Computed properties of PbGe7 (I-42m)

PbGe7 was built from SnGe7 (I-42m; itself made from Ge by substitution) by replacing Sn by Pb.

How was it computed?
The geometry is from PBE (GPAW, 550 eV cutoff) under symmetry constraints. Values from the machine-learned potential MACE-MPA-0 follow a separate relaxation.

Computing times, on virtual CPUs of a shared server
Method | k-points | One run
PBE (GPAW) | 8×8×8 | 4.3 min on 2 CPUs
r2SCAN (VASP) | 8×8×8 | not given
MACE-MPA-0 | n/a | under 1 s on 1 CPU
One run is the wall time to compute the 8-atom cell from scratch, at fixed geometry with those k-points, plus any analysis of its bands, orbitals and charges, which differs between methods.

The density of states is a broadened average over interpolated bands, and can be 20% or more from the value at the Fermi level itself.

Where are the atoms?
{"space_group": "I-42m (No. 121)", "abc_angstrom": [5.928, 5.928, 11.841], "angles": [90, 90, 90], "sites": [["Ge", "4d", 0, 0.5, 0.25], ["Ge", "8i", 0.2662, 0.2662, 0.3692], ["Ge", "2a", 0, 0, 0], ["Pb", "2b", 0, 0, 0.5]]}

What does the calculation predict?
Property | PBE | MACE-MPA-0
Formation energy (eV/atom) | 0.084 | 0.097
Volume per atom (Å³) | 26.01 | 25.25
Bulk modulus (GPa) | n/a | 58
Density of states at E_F (states/eV per atom) | 0.06 | n/a

It has no band gap in PBE.

What is known of its stability?
At 0 K, MACE-MPA-0 finds no imaginary vibration in a supercell of 64 atoms. In PBE it is unstable against its elements.